Relaxed structures: SrNdCoO4

In SrNdCoO4, a fraction x of the Co atoms was replaced by Cr. Every composition used one cell of 14 atoms with 2 of these sites, and the atoms and the lattice relaxed.

SrNdCoO4 (I4mm), spin-polarized, relaxed in PBEsol (VASP):
{"group": "I4mm", "cell": {"a": 3.734, "c": 12.039}, "sites": [["Co", "2a", 0, 0, 0.0073], ["Nd", "2a", 0, 0, 0.3607], ["O", "2a", 0, 0, 0.1699], ["O", "2a", 0, 0, 0.8408], ["O", "4b", 0, 0.5, 0.4901], ["Sr", "2a", 0, 0, 0.641]]}

SrNdCrO4 (I4mm), spin-polarized, relaxed in PBEsol (VASP):
{"group": "I4mm", "cell": {"a": 3.807, "c": 12.189}, "sites": [["Cr", "2a", 0, 0, 0.0034], ["Nd", "2a", 0, 0, 0.3588], ["O", "2a", 0, 0, 0.1688], ["O", "2a", 0, 0, 0.8391], ["O", "4b", 0, 0.5, 0.4935], ["Sr", "2a", 0, 0, 0.643]]}
